Relaxed structures: NbSnS4

Sheets with different numbers of (100) layers were taken from layered NbSnS4, stacked as in the bulk. Indices refer to the conventional cell of the ordered crystal (C2/m). On the hexagonal axes of the simpler crystal in which Nb and Sn aren't told apart, (100) is of the type {0001}. Each sheet stands free in vacuum, and its atoms and in-plane lattice relaxed.

A sheet of NbSnS4 (C2/m), 1 layer, relaxed in PBE+D3(BJ) (GPAW):
6
Lattice="6.4309 0 0 0 3.4971 0 0 0 15.8948" pbc="T T F"
S 1.998 0 6.489
S 5.409 1.749 6.499
Nb 0 0 7.947
Sn 3.215 1.749 7.947
S 4.433 0 9.406
S 1.022 1.749 9.396
